Crystal record: LuSc5Ru4Al2 (I4/mmm)

LuSc5Ru4Al2 was modelled from Sc3Ru2Al (P4/mmm) by replacing 16.7% of the Sc by Lu in an ordered pattern.

How was it computed?
VASP relaxed the cell in r2SCAN, with PBE PAW potentials (Al, Sc_sv, Ru_pv, Lu), a 500 eV cutoff, Gaussian smearing of 0.1 eV. A copy was also relaxed with PBEsol (GPAW) and the machine-learned potential PET-OMAD-S.

Computing times, on virtual CPUs of a shared Intel Xeon server
Method | k-points | One run
r2SCAN (VASP) | 7×7×7 | not given
r2SCAN (GPAW) | 7×7×7 | 37 min on 8 CPUs
PBEsol (GPAW) | 7×7×7 | 9.8 min on 8 CPUs
OFR2 (VASP) | 7×7×7 | not given
PET-OMAD-S | n/a | under 1 s on 1 CPU
One run is the wall time to compute the 12-atom cell from scratch, at fixed geometry with those k-points, plus any analysis of its bands, orbitals and charges, which differs between methods.

The density of states is a broadened average over interpolated bands, and can be 20% or more from the value at the Fermi level itself.

What does the calculation predict?
Formation energy (eV/atom): r2SCAN gives −0.616, PBEsol gives −0.545, PET-OMAD-S gives −0.546
Volume per atom (Å³): r2SCAN gives 17.77, PBEsol gives 17.26, PET-OMAD-S gives 17.24
Bulk modulus (GPa): PET-OMAD-S gives 113
Density of states within 0.4 eV of E_F (states/eV per atom): r2SCAN gives 0.46, PBEsol gives 0.50

It has no band gap in r2SCAN, and the states at the Fermi level are mainly Ru d and Sc d.

What is known of its stability?
At 0 K, PET-OMAD-S finds no imaginary vibration in a supercell of 48 atoms.

Where are the atoms?
The crystal is tetragonal, I4/mmm (No. 139), with a = 4.664 Å, c = 19.606 Å. Its sites are Al 4d (0, 1/2, 1/4); Lu 2a (0, 0, 0); Sc 2b (0, 0, 1/2), 4e (0, 0, 0.1588), 4e (0, 0, 0.3424); Ru 8g (0, 1/2, 0.0861).